Relaxed structures: Ga3AlAs4

Hydrostatic pressure was applied to Ga3AlAs4. The atoms and the lattice relaxed at each pressure.

Ga3AlAs4 (P-43m), at 2 GPa, relaxed in r2SCAN:
{"group": "P-43m", "cell": {"a": 5.622}, "sites": [["Al", "1a", 0, 0, 0], ["As", "4e", 0.2498, 0.2498, 0.7502], ["Ga", "3c", 0, 0.5, 0.5]]}

Ga3AlAs4 (P-43m), at 4 GPa, relaxed in r2SCAN:
{"group": "P-43m", "cell": {"a": 5.579}, "sites": [["Al", "1a", 0, 0, 0], ["As", "4e", 0.2498, 0.2498, 0.7502], ["Ga", "3c", 0, 0.5, 0.5]]}

Ga3AlAs4 (P-43m), at 6 GPa, relaxed in r2SCAN:
{"group": "P-43m", "cell": {"a": 5.54}, "sites": [["Al", "1a", 0, 0, 0], ["As", "4e", 0.2498, 0.2498, 0.7502], ["Ga", "3c", 0, 0.5, 0.5]]}
